RbAgSiH6 (P312)

RbAgSiH6 was modelled from RbAgSiF6 (P312) by replacing F by H.

We optimised the atoms and lattice with plane-wave PBEsol in VASP, keeping the symmetry. For comparison we relaxed it with the machine-learned potential SevenNet-0+D3(BJ), r2SCAN (VASP) and rMS-RPBEl (VASP).

Computing times, on virtual CPUs of a shared Intel Xeon server
Method | k-points | One run
PBEsol (VASP) | 5×5×5 | 61 s on 1 CPU
r2SCAN (VASP) | 5×5×5 | 2.7 min on 1 CPU
rMS-RPBEl (VASP) | 5×5×5 | 2.5 min on 1 CPU
HSE06 (VASP) | 3×3×3 | 2 min on 2 CPUs
RPA@r2SCAN (VASP) | n/a | 50 min on 16 CPUs
SevenNet-0+D3(BJ) | n/a | under 1 s on 1 CPU
One run is the wall time to compute the 9-atom cell from scratch, at fixed geometry with those k-points, plus any analysis of its bands, orbitals and charges, which differs between methods. Semilocal runs correct the energies, forces and stresses of HSE06 (VASP) for a coarse k-mesh, and a single run's time leaves them out. The RPA's time for a cell covers about twenty starts of its program, on the primitive cell and several k-meshes, which count as one run.

The cell's proportions changed by 25% as it relaxed. A machine-learned potential finds that this structure, once disturbed, distorts and gains at least 29 meV per atom. rMS-RPBEl is a regularised meta-GGA “made simple”, meant for molecules on metals. rMS-RPBEl typically makes a semiconductor's gap 0.8 eV too narrow.

The crystal is trigonal, P312 (No. 149), with a = 4.931 Å, c = 5.770 Å. Its sites are H 6l (0.6619, 0.0596, 0.337); Si 1f (2/3, 1/3, 1/2); Rb 1a (0, 0, 0); Ag 1d (1/3, 2/3, 1/2). Rb has 6 H at 2.67 Å; Si has 6 H at 1.64 Å; Ag has 6 H at 2.03 Å.

Property | Method and value
Band gap (eV) | PBEsol gives 0.00, r2SCAN gives 0.48, rMS-RPBEl gives 0.59
Formation energy (eV/atom) | PBEsol gives 0.091, SevenNet-0+D3(BJ) gives −0.057, r2SCAN gives 0.090, rMS-RPBEl gives 0.162
Volume per atom (Å³) | PBEsol gives 13.50, SevenNet-0+D3(BJ) gives 12.37, r2SCAN gives 13.91, rMS-RPBEl gives 14.99
Harmonic-mean electron mass (m_e) | r2SCAN gives 0.381, rMS-RPBEl gives 0.399
Harmonic-mean hole mass (m_e) | r2SCAN gives 0.75, rMS-RPBEl gives 0.86
Highest TO phonon at Γ (cm⁻¹) | PBEsol gives 1677, SevenNet-0+D3(BJ) gives 1601, r2SCAN gives 1769

It has no band gap in PBEsol. The hybrid MN15 in the program VASP has no result, as it failed a test of convergence.

At 0 K, PBEsol finds it unstable against strain. In PBEsol it is unstable against its elements. The RPA's numerical error is about 5 meV per atom in a crystal with a clear gap and 15 in one without, or at times three times that, so it doesn't resolve smaller differences. In RPA@r2SCAN (VASP), at the PBEsol geometry and so with some strain energy, this crystal's formation energy from the elements is 0.146 eV/atom.